Relaxed structures: Ga

Hydrostatic pressure was applied to Ga. The atoms and the lattice relaxed at each pressure.

Ga (R-3m), relaxed in MS-PBEl (VASP):
{"group": "R-3m", "cell": {"a": 7.037, "c": 18.585}, "sites": [["Ga", "18h", 0.0767, 0.5384, 0.8068], ["Ga", "18h", 0.085, 0.5425, 0.0593]]}

Ga (R-3m), at 1 GPa, relaxed in r2SCAN (our DFT code) (doubtful: two programs disagree under PBEsol):
{"group": "R-3m", "cell": {"a": 6.957, "c": 18.28}, "sites": [["Ga", "18h", 0.0777, 0.5389, 0.8063], ["Ga", "18h", 0.0844, 0.5422, 0.0593]]}

Ga (R-3m), at 1 GPa, relaxed in PBEsol (GPAW) (doubtful: two programs disagree under PBEsol):
{"group": "R-3m", "cell": {"a": 6.976, "c": 18.419}, "sites": [["Ga", "18h", 0.0789, 0.5394, 0.8062], ["Ga", "18h", 0.0825, 0.5412, 0.0596]]}

Ga (R-3m), at 1 GPa, relaxed in MS-PBEl (VASP):
{"group": "R-3m", "cell": {"a": 7.006, "c": 18.362}, "sites": [["Ga", "18h", 0.0774, 0.5387, 0.8075], ["Ga", "18h", 0.0856, 0.5428, 0.0588]]}

Ga (R-3m), at 1 GPa, relaxed in HSE06 (our DFT code):
{"group": "R-3m", "cell": {"a": 6.999, "c": 18.483}, "sites": [["Ga", "18h", 0.0771, 0.5386, 0.8063], ["Ga", "18h", 0.0838, 0.5419, 0.0593]]}

Ga (R-3m), at 1 GPa, relaxed in LDA (SIESTA):
{"group": "R-3m", "cell": {"a": 6.899, "c": 18.135}, "sites": [["Ga", "18h", 0.0793, 0.5396, 0.8062], ["Ga", "18h", 0.0823, 0.5412, 0.0598]]}

Ga (R-3m), at 2 GPa, relaxed in r2SCAN (our DFT code) (doubtful: two programs disagree under PBEsol):
{"group": "R-3m", "cell": {"a": 6.917, "c": 18.189}, "sites": [["Ga", "18h", 0.0781, 0.5391, 0.8062], ["Ga", "18h", 0.0838, 0.5419, 0.0594]]}

Ga (R-3m), at 2 GPa, relaxed in PBEsol (GPAW) (doubtful: two programs disagree under PBEsol):
{"group": "R-3m", "cell": {"a": 6.935, "c": 18.322}, "sites": [["Ga", "18h", 0.0793, 0.5396, 0.806], ["Ga", "18h", 0.0818, 0.5409, 0.0597]]}

Ga (R-3m), at 2 GPa, relaxed in MS-PBEl (VASP):
{"group": "R-3m", "cell": {"a": 6.951, "c": 18.275}, "sites": [["Ga", "18h", 0.0779, 0.5389, 0.8054], ["Ga", "18h", 0.0839, 0.542, 0.059]]}

Ga (R-3m), at 2 GPa, relaxed in HSE06 (our DFT code):
{"group": "R-3m", "cell": {"a": 6.953, "c": 18.392}, "sites": [["Ga", "18h", 0.0774, 0.5387, 0.8063], ["Ga", "18h", 0.0829, 0.5415, 0.0593]]}

Ga (R-3m), at 2 GPa, relaxed in LDA (SIESTA):
{"group": "R-3m", "cell": {"a": 6.86, "c": 18.052}, "sites": [["Ga", "18h", 0.0796, 0.5398, 0.8061], ["Ga", "18h", 0.0817, 0.5408, 0.0598]]}

Ga (R-3m), at 3 GPa, relaxed in r2SCAN (our DFT code) (doubtful: two programs disagree under PBEsol):
{"group": "R-3m", "cell": {"a": 6.879, "c": 18.103}, "sites": [["Ga", "18h", 0.0784, 0.5392, 0.8061], ["Ga", "18h", 0.0831, 0.5416, 0.0595]]}

Ga (R-3m), at 3 GPa, relaxed in PBEsol (GPAW) (doubtful: two programs disagree under PBEsol):
{"group": "R-3m", "cell": {"a": 6.898, "c": 18.234}, "sites": [["Ga", "18h", 0.0796, 0.5398, 0.8058], ["Ga", "18h", 0.0811, 0.5405, 0.0597]]}

Ga (R-3m), at 3 GPa, relaxed in MS-PBEl (VASP):
{"group": "R-3m", "cell": {"a": 6.894, "c": 18.199}, "sites": [["Ga", "18h", 0.0795, 0.5397, 0.8054], ["Ga", "18h", 0.0817, 0.5408, 0.0593]]}

Ga (R-3m), at 3 GPa, relaxed in HSE06 (our DFT code):
{"group": "R-3m", "cell": {"a": 6.908, "c": 18.313}, "sites": [["Ga", "18h", 0.0774, 0.5387, 0.8062], ["Ga", "18h", 0.0819, 0.541, 0.0594]]}

Ga (R-3m), at 3 GPa, relaxed in LDA (SIESTA):
{"group": "R-3m", "cell": {"a": 6.824, "c": 17.974}, "sites": [["Ga", "18h", 0.0798, 0.5399, 0.8059], ["Ga", "18h", 0.0811, 0.5405, 0.0598]]}
